Relaxed structures: Au5In

In Au5In, one Au atom in 20 (next to 9 Au and 1 In) was replaced by Ni, Zn or Ag. All runs used one cell of 24 atoms, in which the atoms and the lattice relaxed.

Ni substituting for Au (next to 9 Au and 1 In) in Au5In (P4/mmm), 1 in 20, relaxed in r2SCAN:
{"group": "I4mm", "cell": {"a": 7.194, "c": 16.88}, "sites": [["Au", "2a", 0, 0, 0.1713], ["Au", "2a", 0, 0, 0.6681], ["Au", "2a", 0, 0, 0.8333], ["Au", "4b", 0, 0.5, 0.1674], ["Au", "4b", 0, 0.5, 0.333], ["Au", "8c", 0.2389, 0.2389, 0.4145], ["Au", "8c", 0.2432, 0.2432, 0.2513], ["Au", "8c", 0.2477, 0.2477, 0.0837], ["In", "2a", 0, 0, 0.4995], ["In", "2a", 0, 0, 0.9975], ["In", "4b", 0, 0.5, 0.5], ["Ni", "2a", 0, 0, 0.3318]]}

Ni substituting for Au (next to 9 Au and 1 In) in Au5In (P4/mmm), 1 in 20, relaxed in PBEsol:
{"group": "I4mm", "cell": {"a": 7.033, "c": 17.058}, "sites": [["Au", "2a", 0, 0, 0.1704], ["Au", "2a", 0, 0, 0.6697], ["Au", "2a", 0, 0, 0.8339], ["Au", "4b", 0, 0.5, 0.1677], ["Au", "4b", 0, 0.5, 0.3326], ["Au", "8c", 0.2378, 0.2378, 0.4138], ["Au", "8c", 0.244, 0.244, 0.2514], ["Au", "8c", 0.2476, 0.2476, 0.0844], ["In", "2a", 0, 0, 0.5016], ["In", "2a", 0, 0, 0.9966], ["In", "4b", 0, 0.5, 0.4998], ["Ni", "2a", 0, 0, 0.3298]]}

Ni substituting for Au (next to 9 Au and 1 In) in Au5In (P4/mmm), 1 in 20, relaxed in HSE06:
{"group": "I4mm", "cell": {"a": 7.096, "c": 17.24}, "sites": [["Au", "2a", 0, 0, 0.1702], ["Au", "2a", 0, 0, 0.6685], ["Au", "2a", 0, 0, 0.8329], ["Au", "4b", 0, 0.5, 0.1677], ["Au", "4b", 0, 0.5, 0.3328], ["Au", "8c", 0.2401, 0.2401, 0.4142], ["Au", "8c", 0.243, 0.243, 0.2515], ["Au", "8c", 0.2482, 0.2482, 0.0839], ["In", "2a", 0, 0, 0.4994], ["In", "2a", 0, 0, 0.9967], ["In", "4b", 0, 0.5, 0.4998], ["Ni", "2a", 0, 0, 0.333]]}

Zn substituting for Au (next to 9 Au and 1 In) in Au5In (P4/mmm), 1 in 20, relaxed in r2SCAN:
{"group": "I4mm", "cell": {"a": 7.164, "c": 17.14}, "sites": [["Au", "2a", 0, 0, 0.1703], ["Au", "2a", 0, 0, 0.6711], ["Au", "2a", 0, 0, 0.8358], ["Au", "4b", 0, 0.5, 0.1671], ["Au", "4b", 0, 0.5, 0.3328], ["Au", "8c", 0.2319, 0.2319, 0.4141], ["Au", "8c", 0.2438, 0.2438, 0.0838], ["Au", "8c", 0.2479, 0.2479, 0.2508], ["In", "2a", 0, 0, 0.5092], ["In", "2a", 0, 0, 0.9953], ["In", "4b", 0, 0.5, 0.4998], ["Zn", "2a", 0, 0, 0.3241]]}

Zn substituting for Au (next to 9 Au and 1 In) in Au5In (P4/mmm), 1 in 20, relaxed in PBEsol:
{"group": "I4mm", "cell": {"a": 7.01, "c": 17.324}, "sites": [["Au", "2a", 0, 0, 0.1715], ["Au", "2a", 0, 0, 0.6699], ["Au", "2a", 0, 0, 0.835], ["Au", "4b", 0, 0.5, 0.1677], ["Au", "4b", 0, 0.5, 0.3324], ["Au", "8c", 0.2321, 0.2321, 0.4136], ["Au", "8c", 0.2425, 0.2425, 0.0846], ["Au", "8c", 0.2491, 0.2491, 0.251], ["In", "2a", 0, 0, 0.5096], ["In", "2a", 0, 0, 0.9936], ["In", "4b", 0, 0.5, 0.4997], ["Zn", "2a", 0, 0, 0.3238]]}

Zn substituting for Au (next to 9 Au and 1 In) in Au5In (P4/mmm), 1 in 20, relaxed in HSE06:
{"group": "I4mm", "cell": {"a": 6.968, "c": 18.001}, "sites": [["Au", "2a", 0, 0, 0.1737], ["Au", "2a", 0, 0, 0.6684], ["Au", "2a", 0, 0, 0.8356], ["Au", "4b", 0, 0.5, 0.168], ["Au", "4b", 0, 0.5, 0.3325], ["Au", "8c", 0.2287, 0.2287, 0.4137], ["Au", "8c", 0.2383, 0.2383, 0.0842], ["Au", "8c", 0.2487, 0.2487, 0.7515], ["In", "2a", 0, 0, 0.5127], ["In", "2a", 0, 0, 0.9898], ["In", "4b", 0, 0.5, 0.4996], ["Zn", "2a", 0, 0, 0.3223]]}

Ag substituting for Au (next to 9 Au and 1 In) in Au5In (P4/mmm), 1 in 20, relaxed in r2SCAN:
{"group": "I4mm", "cell": {"a": 7.2, "c": 17.08}, "sites": [["Ag", "2a", 0, 0, 0.3315], ["Au", "2a", 0, 0, 0.1682], ["Au", "2a", 0, 0, 0.6664], ["Au", "2a", 0, 0, 0.833], ["Au", "4b", 0, 0.5, 0.1674], ["Au", "4b", 0, 0.5, 0.3327], ["Au", "8c", 0.248, 0.248, 0.4159], ["Au", "8c", 0.2484, 0.2484, 0.0842], ["Au", "8c", 0.2495, 0.2495, 0.75], ["In", "2a", 0, 0, 0.5008], ["In", "2a", 0, 0, 0.9995], ["In", "4b", 0, 0.5, 0]]}

Ag substituting for Au (next to 9 Au and 1 In) in Au5In (P4/mmm), 1 in 20, relaxed in PBEsol:
{"group": "I4mm", "cell": {"a": 7.088, "c": 17.068}, "sites": [["Ag", "2a", 0, 0, 0.3316], ["Au", "2a", 0, 0, 0.1685], ["Au", "2a", 0, 0, 0.6666], ["Au", "2a", 0, 0, 0.8327], ["Au", "4b", 0, 0.5, 0.1676], ["Au", "4b", 0, 0.5, 0.3325], ["Au", "8c", 0.2485, 0.2485, 0.4154], ["Au", "8c", 0.2487, 0.2487, 0.0846], ["Au", "8c", 0.2495, 0.2495, 0.75], ["In", "2a", 0, 0, 0.5004], ["In", "2a", 0, 0, 0.9997], ["In", "4b", 0, 0.5, 0]]}

Ag substituting for Au (next to 9 Au and 1 In) in Au5In (P4/mmm), 1 in 20, relaxed in HSE06:
{"group": "I4mm", "cell": {"a": 7.141, "c": 17.325}, "sites": [["Ag", "2a", 0, 0, 0.3314], ["Au", "2a", 0, 0, 0.1682], ["Au", "2a", 0, 0, 0.6661], ["Au", "2a", 0, 0, 0.833], ["Au", "4b", 0, 0.5, 0.1674], ["Au", "4b", 0, 0.5, 0.3326], ["Au", "8c", 0.2485, 0.2485, 0.0842], ["Au", "8c", 0.2485, 0.2485, 0.416], ["Au", "8c", 0.2488, 0.2488, 0.75], ["In", "2a", 0, 0, 0.5007], ["In", "2a", 0, 0, 0.9996], ["In", "4b", 0, 0.5, 0]]}
